Relaxed structures: InGaAl4N6

In InGaAl4N6, every Ga atom was replaced by B, Sc or Y. Each began in the structure of InGaAl4N6, and the atoms and the lattice relaxed within its symmetry.

InBAl4N6 (P3m1), unstable to distortion according to a learned potential, relaxed in PBEsol (VASP):
{"group": "P3m1", "cell": {"a": 3.101, "c": 15.158}, "sites": [["Al", "1a", 0, 0, 0.3136], ["Al", "1a", 0, 0, 0.6855], ["Al", "1b", "1/3", "2/3", 0.1479], ["Al", "1b", "1/3", "2/3", 0.8511], ["B", "1a", 0, 0, 0.0104], ["In", "1b", "1/3", "2/3", 0.5025], ["N", "1a", 0, 0, 0.1093], ["N", "1a", 0, 0, 0.4362], ["N", "1a", 0, 0, 0.8097], ["N", "1b", "1/3", "2/3", 0.2721], ["N", "1b", "1/3", "2/3", 0.6452], ["N", "1b", "1/3", "2/3", 0.9765]]}

InScAl4N6 (P3m1), held on the lattice of InGaAl4N6, relaxed in PBEsol (VASP):
{"group": "P3m1", "cell": {"a": 3.185, "c": 15.566}, "sites": [["Al", "1a", 0, 0, 0.3249], ["Al", "1a", 0, 0, 0.6758], ["Al", "1b", "1/3", "2/3", 0.1701], ["Al", "1b", "1/3", "2/3", 0.8311], ["In", "1b", "1/3", "2/3", 0.5023], ["N", "1a", 0, 0, 0.1341], ["N", "1a", 0, 0, 0.4444], ["N", "1a", 0, 0, 0.7963], ["N", "1b", "1/3", "2/3", 0.2904], ["N", "1b", "1/3", "2/3", 0.6414], ["N", "1b", "1/3", "2/3", 0.9503], ["Sc", "1a", 0, 0, 0.9991]]}
